Relaxed structures: PtPd2Zn6

Biaxial strain was applied to PtPd2Zn6 in the (001) plane. Positive strain is tensile. Indices refer to the conventional cell of the ordered crystal (C2/m). The atoms and the rest of the lattice relaxed, so that the only stress is the imposed one.

PtPd2Zn6 (C2/m), relaxed in r2SCAN:
{"group": "C2/m", "cell": {"a": 8.934, "b": 3.871, "c": 7.996, "beta": 114.2}, "sites": [["Pd", "4i", 0.1736, 0.5, 0.5741], ["Pt", "2a", 0, 0, 0], ["Zn", "4i", 0.0036, 0, 0.3421], ["Zn", "4i", 0.1587, 0.5, 0.2287], ["Zn", "4i", 0.1671, 0.5, 0.8952]]}

PtPd2Zn6 (C2/m), relaxed in HSE06:
{"group": "C2/m", "cell": {"a": 9.049, "b": 3.909, "c": 8.046, "beta": 114.85}, "sites": [["Pd", "4i", 0.1735, 0.5, 0.5746], ["Pt", "2a", 0, 0, 0], ["Zn", "4i", 0.007, 0, 0.344], ["Zn", "4i", 0.1594, 0.5, 0.2295], ["Zn", "4i", 0.1669, 0.5, 0.8947]]}

PtPd2Zn6 (C2/m), relaxed in HISS:
{"group": "C2/m", "cell": {"a": 9.016, "b": 3.904, "c": 8.01, "beta": 115.06}, "sites": [["Pd", "4i", 0.174, 0.5, 0.5755], ["Pt", "2a", 0, 0, 0], ["Zn", "4i", 0.0067, 0, 0.3438], ["Zn", "4i", 0.1588, 0.5, 0.2294], ["Zn", "4i", 0.1671, 0.5, 0.8957]]}

PtPd2Zn6 (C2/m), -0.75% biaxial strain in the (001) plane, relaxed in r2SCAN:
{"group": "C2/m", "cell": {"a": 8.867, "b": 3.842, "c": 8.028, "beta": 113.13}, "sites": [["Pd", "4i", 0.1733, 0.5, 0.5738], ["Pt", "2a", 0, 0, 0], ["Zn", "4i", 0.003, 0, 0.3418], ["Zn", "4i", 0.1588, 0.5, 0.228], ["Zn", "4i", 0.1675, 0.5, 0.8948]]}

PtPd2Zn6 (C2/m), -0.75% biaxial strain in the (001) plane, relaxed in PBEsol:
{"group": "C2/m", "cell": {"a": 8.806, "b": 3.81, "c": 8.004, "beta": 112.69}, "sites": [["Pd", "4i", 0.173, 0.5, 0.573], ["Pt", "2a", 0, 0, 0], ["Zn", "4i", 0.0029, 0, 0.3417], ["Zn", "4i", 0.1593, 0.5, 0.2279], ["Zn", "4i", 0.1673, 0.5, 0.8944]]}

PtPd2Zn6 (C2/m), -0.75% biaxial strain in the (001) plane, relaxed in HSE06:
{"group": "C2/m", "cell": {"a": 8.979, "b": 3.88, "c": 8.077, "beta": 114.07}, "sites": [["Pd", "4i", 0.1734, 0.5, 0.5744], ["Pt", "2a", 0, 0, 0], ["Zn", "4i", 0.0062, 0, 0.3437], ["Zn", "4i", 0.1595, 0.5, 0.229], ["Zn", "4i", 0.1672, 0.5, 0.8946]]}

PtPd2Zn6 (C2/m), -0.75% biaxial strain in the (001) plane, relaxed in HISS:
{"group": "C2/m", "cell": {"a": 8.948, "b": 3.875, "c": 8.038, "beta": 114.32}, "sites": [["Pd", "4i", 0.1739, 0.5, 0.5752], ["Pt", "2a", 0, 0, 0], ["Zn", "4i", 0.0059, 0, 0.3434], ["Zn", "4i", 0.1589, 0.5, 0.2288], ["Zn", "4i", 0.1673, 0.5, 0.8955]]}

PtPd2Zn6 (C2/m), -1.5% biaxial strain in the (001) plane, relaxed in r2SCAN:
{"group": "C2/m", "cell": {"a": 8.8, "b": 3.813, "c": 8.065, "beta": 112.12}, "sites": [["Pd", "4i", 0.1732, 0.5, 0.5739], ["Pt", "2a", 0, 0, 0], ["Zn", "4i", 0.0025, 0, 0.3416], ["Zn", "4i", 0.1588, 0.5, 0.2274], ["Zn", "4i", 0.1678, 0.5, 0.8945]]}

PtPd2Zn6 (C2/m), -1.5% biaxial strain in the (001) plane, relaxed in PBEsol:
{"group": "C2/m", "cell": {"a": 8.74, "b": 3.781, "c": 8.043, "beta": 111.84}, "sites": [["Pd", "4i", 0.1729, 0.5, 0.5731], ["Pt", "2a", 0, 0, 0], ["Zn", "4i", 0.0025, 0, 0.3415], ["Zn", "4i", 0.1594, 0.5, 0.2274], ["Zn", "4i", 0.1676, 0.5, 0.894]]}

PtPd2Zn6 (C2/m), -1.5% biaxial strain in the (001) plane, relaxed in HSE06:
{"group": "C2/m", "cell": {"a": 8.911, "b": 3.851, "c": 8.111, "beta": 112.8}, "sites": [["Pd", "4i", 0.1731, 0.5, 0.5742], ["Pt", "2a", 0, 0, 0], ["Zn", "4i", 0.0054, 0, 0.3434], ["Zn", "4i", 0.1594, 0.5, 0.2281], ["Zn", "4i", 0.1675, 0.5, 0.8945]]}

PtPd2Zn6 (C2/m), -1.5% biaxial strain in the (001) plane, relaxed in HISS:
{"group": "C2/m", "cell": {"a": 8.88, "b": 3.845, "c": 8.078, "beta": 113.17}, "sites": [["Pd", "4i", 0.1736, 0.5, 0.5749], ["Pt", "2a", 0, 0, 0], ["Zn", "4i", 0.0049, 0, 0.3432], ["Zn", "4i", 0.1587, 0.5, 0.2277], ["Zn", "4i", 0.1677, 0.5, 0.8952]]}

PtPd2Zn6 (C2/m), -2.25% biaxial strain in the (001) plane, relaxed in r2SCAN:
{"group": "C2/m", "cell": {"a": 8.734, "b": 3.784, "c": 8.11, "beta": 111.32}, "sites": [["Pd", "4i", 0.1731, 0.5, 0.5741], ["Pt", "2a", 0, 0, 0], ["Zn", "4i", 0.0021, 0, 0.3414], ["Zn", "4i", 0.1589, 0.5, 0.2268], ["Zn", "4i", 0.168, 0.5, 0.8941]]}

PtPd2Zn6 (C2/m), -2.25% biaxial strain in the (001) plane, relaxed in PBEsol:
{"group": "C2/m", "cell": {"a": 8.673, "b": 3.752, "c": 8.096, "beta": 111.14}, "sites": [["Pd", "4i", 0.1729, 0.5, 0.5734], ["Pt", "2a", 0, 0, 0], ["Zn", "4i", 0.0023, 0, 0.3415], ["Zn", "4i", 0.1594, 0.5, 0.2268], ["Zn", "4i", 0.1678, 0.5, 0.8934]]}

PtPd2Zn6 (C2/m), -2.25% biaxial strain in the (001) plane, relaxed in HSE06:
{"group": "C2/m", "cell": {"a": 8.843, "b": 3.821, "c": 8.146, "beta": 111.9}, "sites": [["Pd", "4i", 0.1732, 0.5, 0.5744], ["Pt", "2a", 0, 0, 0], ["Zn", "4i", 0.0045, 0, 0.3432], ["Zn", "4i", 0.1593, 0.5, 0.2274], ["Zn", "4i", 0.1678, 0.5, 0.8943]]}

PtPd2Zn6 (C2/m), -2.25% biaxial strain in the (001) plane, relaxed in HISS:
{"group": "C2/m", "cell": {"a": 8.813, "b": 3.816, "c": 8.108, "beta": 112.03}, "sites": [["Pd", "4i", 0.1736, 0.5, 0.5748], ["Pt", "2a", 0, 0, 0], ["Zn", "4i", 0.004, 0, 0.3428], ["Zn", "4i", 0.1586, 0.5, 0.2269], ["Zn", "4i", 0.168, 0.5, 0.895]]}

PtPd2Zn6 (C2/m), -2.25% biaxial strain in the (001) plane, other dimensions held, relaxed in r2SCAN:
{"group": "C2/m", "cell": {"a": 8.733, "b": 3.784, "c": 7.967, "beta": 113.73}, "sites": [["Pd", "4i", 0.1734, 0.5, 0.573], ["Pt", "2a", 0, 0, 0], ["Zn", "4i", 0.0013, 0, 0.3406], ["Zn", "4i", 0.1595, 0.5, 0.2274], ["Zn", "4i", 0.1671, 0.5, 0.8942]]}

PtPd2Zn6 (C2/m), -2.25% biaxial strain in the (001) plane, other dimensions held, relaxed in PBEsol:
{"group": "C2/m", "cell": {"a": 8.673, "b": 3.752, "c": 7.942, "beta": 113.24}, "sites": [["Pd", "4i", 0.1731, 0.5, 0.5722], ["Pt", "2a", 0, 0, 0], ["Zn", "4i", 0.0012, 0, 0.3405], ["Zn", "4i", 0.1598, 0.5, 0.2272], ["Zn", "4i", 0.1671, 0.5, 0.8938]]}

PtPd2Zn6 (C2/m), -2.25% biaxial strain in the (001) plane, other dimensions held, relaxed in HSE06:
{"group": "C2/m", "cell": {"a": 8.844, "b": 3.821, "c": 8.015, "beta": 114.36}, "sites": [["Pd", "4i", 0.1735, 0.5, 0.5737], ["Pt", "2a", 0, 0, 0], ["Zn", "4i", 0.0041, 0, 0.3426], ["Zn", "4i", 0.1598, 0.5, 0.2283], ["Zn", "4i", 0.167, 0.5, 0.8942]]}

PtPd2Zn6 (C2/m), -2.25% biaxial strain in the (001) plane, other dimensions held, relaxed in HISS:
{"group": "C2/m", "cell": {"a": 8.814, "b": 3.816, "c": 7.979, "beta": 114.57}, "sites": [["Pd", "4i", 0.174, 0.5, 0.5744], ["Pt", "2a", 0, 0, 0], ["Zn", "4i", 0.0037, 0, 0.3423], ["Zn", "4i", 0.1593, 0.5, 0.2281], ["Zn", "4i", 0.1671, 0.5, 0.895]]}
